Relaxed structures: CaRhSi

Films of CaRhSi with (100) faces were cut to different thicknesses. Each has the bulk's composition, and bare surfaces. Indices refer to the conventional cell of the ordered crystal (P4/nmm). The in-plane lattice was held at the bulk's, and all atoms relaxed.

The (100) surface of CaRhSi (P4/nmm), 4.1 Å film, relaxed in PBEsol:
6
Lattice="4.0755 0 0 0 6.9105 0 0 0 15.0377" pbc="T T F"
Ca 2.038 2.208 6.411
Si 2.038 5.6 6.596
Rh 0 6.695 6.608
Rh 2.038 0.215 8.43
Si 0 1.311 8.442
Ca 0 4.703 8.627

The (100) surface of CaRhSi (P4/nmm), 4.1 Å film, relaxed in r2SCAN:
6
Lattice="4.1096 0 0 0 6.9388 0 0 0 15.0377" pbc="T T F"
Ca 2.055 2.222 6.393
Si 2.055 5.633 6.606
Rh 0 6.71 6.607
Rh 2.055 0.229 8.431
Si 0 1.306 8.432
Ca 0 4.717 8.645

The (100) surface of CaRhSi (P4/nmm), 6.1 Å film, relaxed in PBEsol:
9
Lattice="4.0755 0 0 0 6.9105 0 0 0 17.0755" pbc="T T F"
Ca 2.038 2.049 6.239
Si 2.038 5.787 6.415
Rh 0 6.897 6.624
Rh 2.038 0.12 8.538
Si 0 1.366 8.538
Ca 0 4.621 8.538
Rh 0 6.897 10.452
Si 2.038 5.787 10.66
Ca 2.038 2.049 10.836

The (100) surface of CaRhSi (P4/nmm), 6.1 Å film, relaxed in r2SCAN:
9
Lattice="4.1096 0 0 0 6.9388 0 0 0 17.0755" pbc="T T F"
Ca 2.055 2.038 6.2
Si 2.055 5.836 6.389
Rh 0 6.921 6.61
Rh 2.055 0.126 8.538
Si 0 1.345 8.538
Ca 0 4.656 8.538
Rh 0 6.921 10.466
Si 2.055 5.836 10.687
Ca 2.055 2.038 10.876

The (100) surface of CaRhSi (P4/nmm), 8.2 Å film, relaxed in PBEsol:
12
Lattice="4.0755 0 0 0 6.9105 0 0 0 19.1132" pbc="T T F"
Ca 2.038 1.941 6.18
Si 2.038 5.786 6.366
Rh 0 6.862 6.629
Ca 0 4.583 8.397
Rh 2.038 0.05 8.567
Si 0 1.279 8.565
Si 2.038 5.632 10.548
Rh 0 6.86 10.546
Ca 2.038 2.328 10.716
Rh 2.038 0.049 12.485
Si 0 1.125 12.748
Ca 0 4.969 12.934

The (100) surface of CaRhSi (P4/nmm), 8.2 Å film, relaxed in r2SCAN:
12
Lattice="4.1096 0 0 0 6.9388 0 0 0 19.1132" pbc="T T F"
Ca 2.055 1.924 6.119
Si 2.055 5.816 6.331
Rh 0 6.874 6.605
Ca 0 4.616 8.388
Si 0 1.254 8.549
Rh 2.055 0.051 8.557
Si 2.055 5.684 10.565
Rh 0 6.888 10.557
Ca 2.055 2.322 10.725
Rh 2.055 0.064 12.509
Si 0 1.123 12.782
Ca 0 5.014 12.995

The (100) surface of CaRhSi (P4/nmm), 10.2 Å film, relaxed in PBEsol:
15
Lattice="4.0755 0 0 0 6.9105 0 0 0 21.151" pbc="T T F"
Ca 2.038 1.969 6.157
Si 2.038 5.814 6.348
Rh 0 6.885 6.62
Ca 0 4.63 8.377
Si 0 1.301 8.544
Rh 2.038 0.074 8.57
Rh 0 0.015 10.575
Ca 2.038 2.351 10.575
Si 2.038 5.683 10.575
Rh 2.038 0.074 12.581
Si 0 1.301 12.607
Ca 0 4.63 12.774
Rh 0 6.885 14.531
Si 2.038 5.814 14.803
Ca 2.038 1.969 14.994

The (100) surface of CaRhSi (P4/nmm), 10.2 Å film, relaxed in r2SCAN:
15
Lattice="4.1096 0 0 0 6.9388 0 0 0 21.151" pbc="T T F"
Ca 2.055 1.954 6.088
Si 2.055 5.854 6.301
Rh 0 6.903 6.593
Ca 0 4.664 8.35
Si 0 1.29 8.521
Rh 2.055 0.081 8.555
Rh 0 0.021 10.575
Ca 2.055 2.346 10.575
Si 2.055 5.733 10.575
Rh 2.055 0.081 12.596
Si 0 1.29 12.63
Ca 0 4.664 12.801
Rh 0 6.903 14.558
Si 2.055 5.854 14.85
Ca 2.055 1.954 15.063
